Relaxed structures: CaMgAl4

One point defect at a time was put into CaMgAl4: Al-on-Mg antisite; Al vacancy; Mg-on-Al antisite. The perfect cell has 48 atoms. Its lattice was held, and the atoms relaxed.

CaMgAl4 (F-43m), relaxed in SOGGA (VASP):
{"group": "F-43m", "cell": {"a": 7.793}, "sites": [["Al", "16e", 0.1251, 0.1251, 0.3749], ["Ca", "4a", 0, 0, 0], ["Mg", "4d", 0.25, 0.25, 0.75]]}

A neutral Al-on-Mg antisite in CaMgAl4 (F-43m), 48-atom cell, relaxed in r2SCAN (our DFT code):
{"group": "F-43m", "cell": {"a": 15.639}, "sites": [["Al", "4d", 0.25, 0.25, 0.75], ["Al", "16e", 0.0623, 0.0623, 0.4377], ["Al", "16e", 0.0626, 0.0626, 0.9374], ["Al", "48h", 0.0621, 0.1876, 0.3124], ["Al", "48h", 0.0634, 0.1877, 0.8123], ["Ca", "16e", 0.1252, 0.1252, 0.1252], ["Ca", "16e", 0.1261, 0.1261, 0.6261], ["Mg", "4c", 0.25, 0.25, 0.25], ["Mg", "24f", 0, 0, 0.2498]]}

A neutral Al-on-Mg antisite in CaMgAl4 (F-43m), 48-atom cell, relaxed in PBEsol (our DFT code):
{"group": "F-43m", "cell": {"a": 15.61}, "sites": [["Al", "4d", 0.25, 0.25, 0.75], ["Al", "16e", 0.0623, 0.0623, 0.4377], ["Al", "16e", 0.0626, 0.0626, 0.9374], ["Al", "48h", 0.0621, 0.1876, 0.3124], ["Al", "48h", 0.0634, 0.1876, 0.8124], ["Ca", "16e", 0.1252, 0.1252, 0.1252], ["Ca", "16e", 0.1261, 0.1261, 0.6261], ["Mg", "4c", 0.25, 0.25, 0.25], ["Mg", "24f", 0, 0, 0.2497]]}

A neutral Al-on-Mg antisite in CaMgAl4 (F-43m), 48-atom cell, relaxed in SOGGA (VASP):
{"group": "F-43m", "cell": {"a": 15.586}, "sites": [["Al", "4d", 0.25, 0.25, 0.75], ["Al", "16e", 0.0624, 0.0624, 0.4376], ["Al", "16e", 0.0626, 0.0626, 0.9374], ["Al", "48h", 0.0621, 0.1876, 0.3124], ["Al", "48h", 0.0635, 0.1877, 0.8123], ["Ca", "16e", 0.1251, 0.1251, 0.1251], ["Ca", "16e", 0.1261, 0.1261, 0.6261], ["Mg", "4c", 0.25, 0.25, 0.25], ["Mg", "24f", 0, 0, 0.2498]]}

A neutral Al vacancy in CaMgAl4 (F-43m), 48-atom cell, relaxed in r2SCAN (our DFT code):
{"group": "R3m", "cell": {"a": 11.058, "c": 27.088}, "sites": [["Al", "3a", 0, 0, 0.688], ["Al", "9b", 0.002, 0.501, 0.6876], ["Al", "9b", 0.0826, 0.1652, 0.1038], ["Al", "9b", 0.0833, 0.1667, 0.6038], ["Al", "9b", 0.1644, 0.0822, 0.2729], ["Al", "9b", 0.1665, 0.0832, 0.7714], ["Al", "9b", 0.1668, 0.3336, 0.5206], ["Al", "18c", 0.0009, 0.2508, 0.9369], ["Al", "18c", 0.0826, 0.4159, 0.1045], ["Ca", "3a", 0, 0, 0.4989], ["Ca", "3a", 0, 0, 0.9982], ["Ca", "9b", 0.1668, 0.3337, 0.3331], ["Ca", "9b", 0.1697, 0.3393, 0.8343], ["Mg", "3a", 0, 0, 0.3745], ["Mg", "3a", 0, 0, 0.8732], ["Mg", "9b", 0.1679, 0.3358, 0.7089], ["Mg", "9b", 0.1712, 0.3423, 0.2077]]}

A neutral Al vacancy in CaMgAl4 (F-43m), 48-atom cell, relaxed in PBEsol (our DFT code):
{"group": "R3m", "cell": {"a": 11.038, "c": 27.037}, "sites": [["Al", "3a", 0, 0, 0.6876], ["Al", "9b", 0.0017, 0.5009, 0.6877], ["Al", "9b", 0.0826, 0.1653, 0.1056], ["Al", "9b", 0.0834, 0.1668, 0.6037], ["Al", "9b", 0.1645, 0.0823, 0.2715], ["Al", "9b", 0.1665, 0.0832, 0.7711], ["Al", "9b", 0.1669, 0.3337, 0.5206], ["Al", "18c", 0, 0.2507, 0.4376], ["Al", "18c", 0.0008, 0.2503, 0.9371], ["Ca", "3a", 0, 0, 0.4991], ["Ca", "3a", 0, 0, 0.9993], ["Ca", "9b", 0.0005, 0.5002, 0.9995], ["Ca", "9b", 0.1684, 0.3369, 0.8341], ["Mg", "3a", 0, 0, 0.3743], ["Mg", "3a", 0, 0, 0.8741], ["Mg", "9b", 0.1677, 0.3355, 0.7088], ["Mg", "9b", 0.1686, 0.3371, 0.2074]]}

A neutral Al vacancy in CaMgAl4 (F-43m), 48-atom cell, relaxed in SOGGA (VASP):
{"group": "R3m", "cell": {"a": 11.021, "c": 26.996}, "sites": [["Al", "3a", 0, 0, 0.6876], ["Al", "9b", 0.0013, 0.5006, 0.6876], ["Al", "9b", 0.0827, 0.1653, 0.1058], ["Al", "9b", 0.0834, 0.1668, 0.6037], ["Al", "9b", 0.1646, 0.0823, 0.271], ["Al", "9b", 0.1664, 0.0832, 0.7711], ["Al", "9b", 0.1669, 0.3337, 0.5206], ["Al", "18c", 0, 0.2507, 0.4375], ["Al", "18c", 0.0006, 0.2502, 0.9372], ["Ca", "3a", 0, 0, 0.4991], ["Ca", "3a", 0, 0, 0.9995], ["Ca", "9b", 0.0006, 0.5003, 0.9995], ["Ca", "9b", 0.1683, 0.3367, 0.8341], ["Mg", "3a", 0, 0, 0.3743], ["Mg", "3a", 0, 0, 0.8743], ["Mg", "9b", 0.1676, 0.3352, 0.7088], ["Mg", "9b", 0.1685, 0.337, 0.2076]]}

A neutral Mg-on-Al antisite in CaMgAl4 (F-43m), 48-atom cell, relaxed in r2SCAN (our DFT code):
{"group": "R3m", "cell": {"a": 11.058, "c": 27.088}, "sites": [["Al", "3a", 0, 0, 0.6874], ["Al", "9b", 0.0002, 0.5001, 0.1873], ["Al", "9b", 0.0016, 0.5008, 0.6877], ["Al", "9b", 0.0833, 0.1665, 0.6037], ["Al", "9b", 0.0838, 0.1676, 0.1024], ["Al", "9b", 0.1667, 0.0833, 0.771], ["Al", "9b", 0.1682, 0.0841, 0.2741], ["Al", "18c", 0.0005, 0.2493, 0.4374], ["Al", "18c", 0.0845, 0.4175, 0.6041], ["Ca", "3a", 0, 0, 0.4995], ["Ca", "3a", 0, 0, 0.9992], ["Ca", "9b", 0.0022, 0.5011, 0.5], ["Ca", "9b", 0.1673, 0.3346, 0.3334], ["Mg", "3a", 0, 0, 0.1884], ["Mg", "3a", 0, 0, 0.3757], ["Mg", "3a", 0, 0, 0.8749], ["Mg", "9b", 0.1672, 0.3345, 0.708], ["Mg", "9b", 0.1697, 0.3394, 0.2076]]}

A neutral Mg-on-Al antisite in CaMgAl4 (F-43m), 48-atom cell, relaxed in PBEsol (our DFT code):
{"group": "R3m", "cell": {"a": 11.038, "c": 27.037}, "sites": [["Al", "3a", 0, 0, 0.6873], ["Al", "9b", 0.0002, 0.5001, 0.1873], ["Al", "9b", 0.0018, 0.5009, 0.6877], ["Al", "9b", 0.0833, 0.1666, 0.6037], ["Al", "9b", 0.0837, 0.1675, 0.1024], ["Al", "9b", 0.1667, 0.0834, 0.7709], ["Al", "9b", 0.1681, 0.084, 0.274], ["Al", "18c", 0.0004, 0.2494, 0.4374], ["Al", "18c", 0.0844, 0.4174, 0.6041], ["Ca", "3a", 0, 0, 0.4995], ["Ca", "3a", 0, 0, 0.9991], ["Ca", "9b", 0.0024, 0.5012, 0.4999], ["Ca", "9b", 0.1672, 0.3345, 0.3334], ["Mg", "3a", 0, 0, 0.1884], ["Mg", "3a", 0, 0, 0.3758], ["Mg", "3a", 0, 0, 0.875], ["Mg", "9b", 0.1671, 0.3343, 0.7081], ["Mg", "9b", 0.1694, 0.3387, 0.2078]]}

A neutral Mg-on-Al antisite in CaMgAl4 (F-43m), 48-atom cell, relaxed in SOGGA (VASP):
{"group": "R3m", "cell": {"a": 11.021, "c": 26.996}, "sites": [["Al", "3a", 0, 0, 0.6874], ["Al", "9b", 0.0002, 0.5001, 0.1873], ["Al", "9b", 0.0017, 0.5008, 0.6876], ["Al", "9b", 0.0833, 0.1666, 0.6038], ["Al", "9b", 0.0837, 0.1675, 0.1024], ["Al", "9b", 0.1667, 0.0834, 0.771], ["Al", "9b", 0.168, 0.084, 0.274], ["Al", "18c", 0.0004, 0.2494, 0.4374], ["Al", "18c", 0.0843, 0.4173, 0.6041], ["Ca", "3a", 0, 0, 0.4996], ["Ca", "3a", 0, 0, 0.9991], ["Ca", "9b", 0.0023, 0.5012, 0.4999], ["Ca", "9b", 0.1672, 0.3345, 0.3334], ["Mg", "3a", 0, 0, 0.1883], ["Mg", "3a", 0, 0, 0.3758], ["Mg", "3a", 0, 0, 0.8749], ["Mg", "9b", 0.1671, 0.3342, 0.7081], ["Mg", "9b", 0.1693, 0.3386, 0.2079]]}
